Relaxed structures: SnGe2SiO8

Hydrostatic pressure was applied to SnGe2SiO8. The atoms and the lattice relaxed at each pressure.

SnGe2SiO8 (P3), at 5 GPa, relaxed in PBE (VASP):
{"group": "P3", "cell": {"a": 5.025, "c": 9.29}, "sites": [["Ge", "1a", 0, 0, 0.569], ["Ge", "1c", "2/3", "1/3", 0.4454], ["O", "1a", 0, 0, 0.754], ["O", "1c", "2/3", "1/3", 0.2611], ["O", "3d", 0.0217, 0.3145, 0.9873], ["O", "3d", 0.334, 0.3272, 0.5087], ["Si", "1a", 0, 0, 0.9263], ["Sn", "1c", "2/3", "1/3", 0.056]]}

SnGe2SiO8 (P3), at 10 GPa, relaxed in PBE (VASP):
{"group": "P3", "cell": {"a": 4.885, "c": 9.191}, "sites": [["Ge", "1a", 0, 0, 0.5684], ["Ge", "1c", "2/3", "1/3", 0.4453], ["O", "1a", 0, 0, 0.7538], ["O", "1c", "2/3", "1/3", 0.2607], ["O", "3d", 0.0088, 0.6658, 0.5086], ["O", "3d", 0.0386, 0.3286, 0.9881], ["Si", "1a", 0, 0, 0.9265], ["Sn", "1c", "2/3", "1/3", 0.0555]]}

SnGe2SiO8 (P3), at 15 GPa, relaxed in PBE (VASP):
{"group": "P3", "cell": {"a": 4.798, "c": 9.077}, "sites": [["Ge", "1a", 0, 0, 0.5673], ["Ge", "1c", "2/3", "1/3", 0.4454], ["O", "1a", 0, 0, 0.7535], ["O", "1c", "2/3", "1/3", 0.2601], ["O", "3d", 0.0183, 0.6656, 0.5084], ["O", "3d", 0.0494, 0.3368, 0.9891], ["Si", "1a", 0, 0, 0.9271], ["Sn", "1c", "2/3", "1/3", 0.0541]]}
